Tetragonal FeNi4Ge3 from first principles

This crystal was derived from FeCo4Ga3 (P4/mmm) by replacing Ga by Ge, then replacing Co by Ni.

Method
Structure relaxed by PBEsol in a DFT program. Relaxed separately: the hybrid HSE06 and the machine-learned potential PET-OMat-S.

Computing times, on virtual CPUs of a shared AMD EPYC server
Method | k-points | One run
PBEsol | 14×14×4 | 85 s on 1 CPU
r2SCAN | 14×14×4 | 75 s on 1 CPU
HSE06 | 11×11×3 | 44 s on 12 CPUs
HSEsol | 11×11×3 | 38 s on 12 CPUs
PET-OMat-S | n/a | under 1 s on 1 CPU
PBEsol+DMFT (w2dynamics) | 14×14×4 | not given
One run is the wall time to compute the 8-atom cell from scratch, at fixed geometry with those k-points, plus any analysis of its bands, orbitals and charges, which differs between methods. DMFT's k-points and times are for primitive cells, which can have fewer atoms, and one run covers its bands and all the iterations of its loop.

A machine-learned potential finds that this structure, once disturbed, distorts and gains at least 50 meV per atom. PBEsol: This metal's shear constants change too much with the k-mesh or smearing to give. HSE06 tends to make a metal's bands too wide and its moments too large, so a GGA is often nearer to measurement. The density of states is a broadened average over interpolated bands, and can be 20% or more from the value at the Fermi level itself. Bulk FeNi4Ge3 was computed with parallel spins. At its relaxed geometry under PBEsol, one antiparallel start ends within 15 meV per magnetic atom, so the true order is left open.

Structure
The crystal is tetragonal (P4/mmm). Its primitive cell in fractional coordinates:
a, b, c = 3.013, 3.013, 10.674 Å; α, β, γ = 90°, 90°, 90°
Fe 0 0 0
Ni 0.5 0.5 0.1164
Ni 0.5 0.5 0.8836
Ni 0.5 0.5 0.3721
Ni 0.5 0.5 0.6279
Ge 0 0 0.5
Ge 0 0 0.2357
Ge 0 0 0.7643

Stability
At 0 K, PET-OMat-S finds almost no stiffness against one strain.

Properties
Property | Method and value
Formation energy (eV/atom) | PBEsol gives −0.105, PET-OMat-S gives −0.067
Spin moment per atom (μB) | PBEsol gives 0.44, HSE06 gives 0.57
Volume per atom (Å³) | PBEsol gives 12.11, PET-OMat-S gives 12.61
Bulk modulus (GPa) | PBEsol gives 167
Density of states at E_F (states/eV per atom) | PBEsol gives 0.67, HSE06 gives 0.25
Highest phonon at Γ (cm⁻¹) | PBEsol gives 253, PET-OMat-S gives 240

It has no band gap in PBEsol, and the states at the Fermi level are mainly Ni d and Fe d. It has none in HSE06 or HSEsol either. Dynamical mean-field theory (PBEsol+DMFT in w2dynamics; U = 6.6 eV and J = 0.82 eV on Fe d; U = 8.5 eV and J = 0.93 eV on Ni d) describes the paramagnet at 600 K. Such results depend on U and J. The paramagnet is a bad metal, in which d electrons of Fe scatter too strongly to form quasiparticles, so it has no mass enhancement. It has unscreened d moments of up to 2.3 μB.